Relaxed structures: Li2ScTaSe4

In Li2ScTaSe4, every Se atom was replaced by S or Te. Each began in the structure of Li2ScTaSe4, and the atoms and the lattice relaxed within its symmetry.

Li2ScTaS4 (P2/m), held on the lattice of Li2ScTaSe4, relaxed in PBE (VASP):
{"group": "P2/m", "cell": {"a": 6.438, "b": 3.676, "c": 6.59, "beta": 90.2}, "sites": [["Li", "1c", 0, 0, 0.5], ["Li", "1h", 0.5, 0.5, 0.5], ["S", "2m", 0.3231, 0, 0.2295], ["S", "2n", 0.1584, 0.5, 0.7753], ["Sc", "1e", 0.5, 0.5, 0], ["Ta", "1a", 0, 0, 0]]}
